Relaxed structures: SnSb2Se2Te2

In SnSb2Se2Te2, one Sn atom in 4 was replaced by Li, Al or In. All runs used one cell of 28 atoms, in which the atoms and the lattice relaxed.

SnSb2Se2Te2 (R3m), relaxed in r2SCAN+rVV10:
{"group": "R3m", "cell": {"a": 4.187, "c": 41.386}, "sites": [["Sb", "3a", 0, 0, 0.5684], ["Sb", "3a", 0, 0, 0.9997], ["Se", "3a", 0, 0, 0.135], ["Se", "3a", 0, 0, 0.8673], ["Sn", "3a", 0, 0, 0.4352], ["Te", "3a", 0, 0, 0.2849], ["Te", "3a", 0, 0, 0.7094]]}

SnSb2Se2Te2 (R3m), relaxed in rVV10:
{"group": "R3m", "cell": {"a": 4.293, "c": 41.254}, "sites": [["Sb", "3a", 0, 0, 0.5664], ["Sb", "3a", 0, 0, 0.9997], ["Se", "3a", 0, 0, 0.1381], ["Se", "3a", 0, 0, 0.8645], ["Sn", "3a", 0, 0, 0.4374], ["Te", "3a", 0, 0, 0.2841], ["Te", "3a", 0, 0, 0.7098]]}

Li substituting for Sn in SnSb2Se2Te2 (R3m), 1 in 4, relaxed in r2SCAN+rVV10:
{"group": "R3m", "cell": {"a": 8.318, "c": 41.068}, "sites": [["Li", "3a", 0, 0, 0.0521], ["Sb", "3a", 0, 0, 0.5027], ["Sb", "3a", 0, 0, 0.9357], ["Sb", "9b", 0.1684, 0.3368, 0.2652], ["Sb", "9b", 0.1687, 0.3374, 0.8322], ["Se", "3a", 0, 0, 0.3649], ["Se", "3a", 0, 0, 0.6337], ["Se", "9b", 0.0024, 0.5012, 0.6354], ["Se", "9b", 0.0045, 0.5023, 0.3664], ["Sn", "9b", 0.1705, 0.341, 0.3973], ["Te", "3a", 0, 0, 0.2157], ["Te", "3a", 0, 0, 0.7894], ["Te", "9b", 0.0016, 0.5008, 0.7897], ["Te", "9b", 0.1667, 0.3335, 0.5493]]}

Li substituting for Sn in SnSb2Se2Te2 (R3m), 1 in 4, relaxed in rVV10:
{"group": "R3m", "cell": {"a": 8.526, "c": 41.028}, "sites": [["Li", "3a", 0, 0, 0.9515], ["Sb", "3a", 0, 0, 0.0639], ["Sb", "3a", 0, 0, 0.4992], ["Sb", "9b", 0.0028, 0.5014, 0.0658], ["Sb", "9b", 0.0029, 0.5014, 0.5004], ["Se", "3a", 0, 0, 0.3635], ["Se", "3a", 0, 0, 0.6379], ["Se", "9b", 0.1676, 0.3352, 0.6958], ["Se", "9b", 0.1678, 0.3356, 0.9692], ["Sn", "9b", 0.0055, 0.5028, 0.9376], ["Te", "3a", 0, 0, 0.2105], ["Te", "3a", 0, 0, 0.7836], ["Te", "9b", 0.1671, 0.3343, 0.117], ["Te", "9b", 0.1686, 0.3372, 0.5442]]}

Al substituting for Sn in SnSb2Se2Te2 (R3m), 1 in 4, relaxed in r2SCAN+rVV10:
{"group": "R3m", "cell": {"a": 8.329, "c": 41.029}, "sites": [["Al", "3a", 0, 0, 0.9406], ["Sb", "3a", 0, 0, 0.0734], ["Sb", "3a", 0, 0, 0.5083], ["Sb", "9b", 0.1674, 0.3348, 0.8323], ["Sb", "9b", 0.1682, 0.3364, 0.3994], ["Se", "3a", 0, 0, 0.3644], ["Se", "3a", 0, 0, 0.6344], ["Se", "9b", 0.0007, 0.5003, 0.3666], ["Se", "9b", 0.0209, 0.5105, 0.6318], ["Sn", "9b", 0.1697, 0.3394, 0.2664], ["Te", "3a", 0, 0, 0.2093], ["Te", "3a", 0, 0, 0.7838], ["Te", "9b", 0.1692, 0.3384, 0.1192], ["Te", "9b", 0.175, 0.35, 0.5462]]}

Al substituting for Sn in SnSb2Se2Te2 (R3m), 1 in 4, relaxed in rVV10:
{"group": "R3m", "cell": {"a": 8.574, "c": 41.12}, "sites": [["Al", "3a", 0, 0, 0.5499], ["Sb", "3a", 0, 0, 0.4279], ["Sb", "3a", 0, 0, 0.9921], ["Sb", "9b", 0.0021, 0.5011, 0.002], ["Sb", "9b", 0.0028, 0.5014, 0.4358], ["Se", "3a", 0, 0, 0.1378], ["Se", "3a", 0, 0, 0.8641], ["Se", "9b", 0.1677, 0.3353, 0.4685], ["Se", "9b", 0.1761, 0.3523, 0.1983], ["Sn", "9b", 0.0076, 0.5038, 0.5658], ["Te", "3a", 0, 0, 0.2913], ["Te", "3a", 0, 0, 0.7167], ["Te", "9b", 0.0046, 0.5023, 0.7148], ["Te", "9b", 0.0147, 0.5074, 0.2881]]}

In substituting for Sn in SnSb2Se2Te2 (R3m), 1 in 4, relaxed in r2SCAN+rVV10:
{"group": "R3m", "cell": {"a": 8.344, "c": 41.107}, "sites": [["In", "3a", 0, 0, 0.9361], ["Sb", "3a", 0, 0, 0.0715], ["Sb", "3a", 0, 0, 0.5049], ["Sb", "9b", 0.1672, 0.3343, 0.8325], ["Sb", "9b", 0.1678, 0.3355, 0.4], ["Se", "3a", 0, 0, 0.3651], ["Se", "3a", 0, 0, 0.635], ["Se", "9b", 0.0006, 0.5003, 0.3664], ["Se", "9b", 0.1674, 0.3348, 0.9678], ["Sn", "9b", 0.1668, 0.3336, 0.268], ["Te", "3a", 0, 0, 0.2095], ["Te", "3a", 0, 0, 0.784], ["Te", "9b", 0.168, 0.336, 0.1184], ["Te", "9b", 0.1712, 0.3424, 0.5448]]}

In substituting for Sn in SnSb2Se2Te2 (R3m), 1 in 4, relaxed in rVV10:
{"group": "R3m", "cell": {"a": 8.562, "c": 41.121}, "sites": [["In", "3a", 0, 0, 0.0609], ["Sb", "3a", 0, 0, 0.4964], ["Sb", "3a", 0, 0, 0.9313], ["Sb", "9b", 0.0006, 0.5003, 0.501], ["Sb", "9b", 0.0012, 0.5006, 0.9349], ["Se", "3a", 0, 0, 0.3622], ["Se", "3a", 0, 0, 0.6372], ["Se", "9b", 0.0029, 0.5014, 0.3624], ["Se", "9b", 0.1667, 0.3334, 0.9692], ["Sn", "9b", 0.0002, 0.5001, 0.0633], ["Te", "3a", 0, 0, 0.2165], ["Te", "3a", 0, 0, 0.7904], ["Te", "9b", 0.0021, 0.5011, 0.2156], ["Te", "9b", 0.0075, 0.5038, 0.7888]]}
